In4AlGaP2Sb4 (P1)

In4AlGaP2Sb4 was derived from In2AlPSb2 (Cm; itself made from InSb by substitution) by replacing 50% of the Al by Ga in an ordered pattern.

r2SCAN: meta-GGA DFT (our DFT code), gave the structure
HSE06: hybrid DFT (VASP), relaxed for itself
PBEsol: plane-wave DFT (our DFT code), relaxed for itself

Computing times, on virtual CPUs of a shared AMD EPYC server
Method | k-points | One run
r2SCAN (our DFT code) | 4×4×4 | 2.8 min on 1 CPU
PBEsol (our DFT code) | 4×4×4 | 96 s on 1 CPU
MS2 (VASP) | 4×4×4 | not given
r2SCAN0+SOC (our DFT code) | 2×2×2 | 2.7 min on 6 CPUs
HSE06 (VASP) | 2×2×2 | not given
One run is the wall time to compute the 12-atom cell from scratch, at fixed geometry with those k-points, plus any analysis of its bands, orbitals and charges, which differs between methods. Semilocal runs correct the energies, forces and stresses of r2SCAN0+SOC (our DFT code) and HSE06 (VASP) for a coarse k-mesh, and a single run's time leaves them out.

Spin-orbit coupling is left out of the properties listed below, though the crystal holds Sb. The formation energy's elemental references include orthorhombic P. The HSE06 k-mesh is coarse, which can put its gap about 0.05 eV off.

Band gap (eV): r2SCAN gives 0.44, HSE06 gives 0.77, PBEsol gives 0.04
Formation energy (eV/atom): r2SCAN gives −0.287, HSE06 gives −0.270, PBEsol gives −0.134
Volume per atom (Å³): r2SCAN gives 29.68, HSE06 gives 29.60, PBEsol gives 29.25
Bulk modulus (GPa): PBEsol gives 52

In r2SCAN the gap is direct in this ordered cell; the valence edge is mainly Sb p. r2SCAN0 typically makes a semiconductor's gap 0.7 eV too wide. The hybrid r2SCAN0+SOC in our DFT code disagrees on the band gap, giving 1.62 eV. SCAN+rVV10 in the program VASP has no result, as its relaxation didn't settle in 14 steps.

At 0 K, r2SCAN finds no imaginary vibration at the zone centre.

The crystal is triclinic (P1). Its primitive cell in POSCAR format:
In4AlGaP2Sb4
1.0
4.6026 -2.1915 5.5725
2.665 -4.3834 -5.6015
2.6651 4.3833 -5.6014
Ga Al P In Sb
1 1 2 4 4
Direct
0.6924 0.9926 0.3389
0.6937 0.4914 0.8381
0.9863 0.3792 0.8722
0.9847 0.8794 0.372
0.9938 0.0149 0.0122
0.9931 0.5152 0.5114
0.3123 0.4927 0.149
0.3114 0.9928 0.6483
0.3455 0.8817 0.0544
0.3441 0.3815 0.5536
0.6714 0.8647 0.6998
0.6713 0.3638 0.2003